Monoclinic Pd2Pt2SiGe3 from first principles

Pd2Pt2SiGe3 was built from PdNiGe2 (Pmm2; itself made from NiSi by substitution) by replacing Ni by Pt, then relaxing it anew from a structure of space group Pmc21, then replacing 25% of the Ge by Si in an ordered pattern.

VASP relaxed the cell in PBEsol, with PBE PAW potentials (Si, Ge_d, Pd, Pt), a 500 eV cutoff, Gaussian smearing of 0.1 eV. A copy was also relaxed with the machine-learned potential MACE-MPA-0.

Computing times, on virtual CPUs of a shared server
Method | k-points | One run
PBEsol (VASP) | 11×7×7 | 4.5 min on 2 CPUs
LAK (VASP) | 11×7×7 | 4.7 min on 4 CPUs
MACE-MPA-0 | n/a | under 1 s on 1 CPU
One run is the wall time to compute the 8-atom cell from scratch, at fixed geometry with those k-points, plus any analysis of its bands, orbitals and charges, which differs between methods.

The density of states is a broadened average over interpolated bands, and can be 20% or more from the value at the Fermi level itself.

Property | PBEsol | MACE-MPA-0
Formation energy (eV/atom) | −0.545 | −0.500
Volume per atom (Å³) | 15.71 | 16.20
Bulk modulus (GPa) | n/a | 137
Density of states within 0.4 eV of E_F (states/eV per atom) | 0.27 | n/a

It has no band gap in PBEsol.

At 0 K, MACE-MPA-0 finds no imaginary vibration in a supercell of 64 atoms. Its PBEsol energy of mixing from PdPtGe2 and PdPtSi2 in the Pmc21 structure is +8 meV/atom.

{"space_group": "Pm (No. 6)", "abc_angstrom": [5.699, 3.614, 6.103], "angles": [90, 90.06, 90], "sites": [["Pt", "1b", 0.4948, 0.5, 0.9419], ["Pt", "1b", 0.0022, 0.5, 0.0702], ["Si", "1b", 0.3155, 0.5, 0.3307], ["Ge", "1b", 0.8136, 0.5, 0.6648], ["Ge", "1a", 0.6846, 0, 0.1685], ["Ge", "1a", 0.1818, 0, 0.8343], ["Pd", "1a", 0.4962, 0, 0.549], ["Pd", "1a", 0.0114, 0, 0.4406]]}